Relaxed structures: GaAlPAs

A uniaxial stress strained GaAlPAs along [010]. Positive strain is tensile. Indices refer to the conventional cell of the ordered crystal (Pmm2). On the tetragonal axes of the simpler crystal in which Al and Ga aren't told apart, [010] is of the type <100>. The atoms and the rest of the lattice relaxed, so that the only stress is the imposed one.

GaAlPAs (Pmm2), relaxed in rSCAN (GPAW):
{"group": "Pmm2", "cell": {"a": 3.943, "b": 3.947, "c": 5.57}, "sites": [["Al", "1d", 0.5, 0.5, 0.4915], ["As", "1c", 0.5, 0, 0.7486], ["Ga", "1a", 0, 0, 0.0079], ["P", "1b", 0, 0.5, 0.252]]}

GaAlPAs (Pmm2), -0.8% uniaxial strain along [010], relaxed in PBEsol (VASP):
{"group": "Pmm2", "cell": {"a": 3.904, "b": 3.934, "c": 5.579}, "sites": [["Al", "1d", 0.5, 0.5, 0.4915], ["As", "1c", 0.5, 0, 0.7497], ["Ga", "1a", 0, 0, 0.0094], ["P", "1b", 0, 0.5, 0.2493]]}

GaAlPAs (Pmm2), -0.8% uniaxial strain along [010], relaxed in rSCAN (GPAW):
{"group": "Pmm2", "cell": {"a": 3.912, "b": 3.947, "c": 5.591}, "sites": [["Al", "1d", 0.5, 0.5, 0.4921], ["As", "1c", 0.5, 0, 0.7481], ["Ga", "1a", 0, 0, 0.0084], ["P", "1b", 0, 0.5, 0.2513]]}

GaAlPAs (Pmm2), -1.6% uniaxial strain along [010], relaxed in PBEsol (VASP):
{"group": "Pmm2", "cell": {"a": 3.873, "b": 3.935, "c": 5.599}, "sites": [["Al", "1d", 0.5, 0.5, 0.4922], ["As", "1c", 0.5, 0, 0.7492], ["Ga", "1a", 0, 0, 0.01], ["P", "1b", 0, 0.5, 0.2486]]}

GaAlPAs (Pmm2), -1.6% uniaxial strain along [010], relaxed in rSCAN (GPAW):
{"group": "Pmm2", "cell": {"a": 3.88, "b": 3.948, "c": 5.611}, "sites": [["Al", "1d", 0.5, 0.5, 0.4927], ["As", "1c", 0.5, 0, 0.7476], ["Ga", "1a", 0, 0, 0.009], ["P", "1b", 0, 0.5, 0.2507]]}

GaAlPAs (Pmm2), -2.4% uniaxial strain along [010], relaxed in PBEsol (VASP):
{"group": "Pmm2", "cell": {"a": 3.841, "b": 3.936, "c": 5.619}, "sites": [["Al", "1d", 0.5, 0.5, 0.4929], ["As", "1c", 0.5, 0, 0.7486], ["Ga", "1a", 0, 0, 0.0106], ["P", "1b", 0, 0.5, 0.2479]]}

GaAlPAs (Pmm2), -2.4% uniaxial strain along [010], relaxed in rSCAN (GPAW):
{"group": "Pmm2", "cell": {"a": 3.849, "b": 3.949, "c": 5.63}, "sites": [["Al", "1d", 0.5, 0.5, 0.4933], ["As", "1c", 0.5, 0, 0.747], ["Ga", "1a", 0, 0, 0.0096], ["P", "1b", 0, 0.5, 0.25]]}

GaAlPAs (Pmm2), -2.4% uniaxial strain along [010], other dimensions held, relaxed in PBEsol (VASP):
{"group": "Pmm2", "cell": {"a": 3.841, "b": 3.933, "c": 5.558}, "sites": [["Al", "1d", 0.5, 0.5, 0.4928], ["As", "1c", 0.5, 0, 0.7485], ["Ga", "1a", 0, 0, 0.0108], ["P", "1b", 0, 0.5, 0.2479]]}

GaAlPAs (Pmm2), -2.4% uniaxial strain along [010], other dimensions held, relaxed in rSCAN (GPAW):
{"group": "Pmm2", "cell": {"a": 3.849, "b": 3.947, "c": 5.57}, "sites": [["Al", "1d", 0.5, 0.5, 0.4933], ["As", "1c", 0.5, 0, 0.7469], ["Ga", "1a", 0, 0, 0.0097], ["P", "1b", 0, 0.5, 0.2501]]}
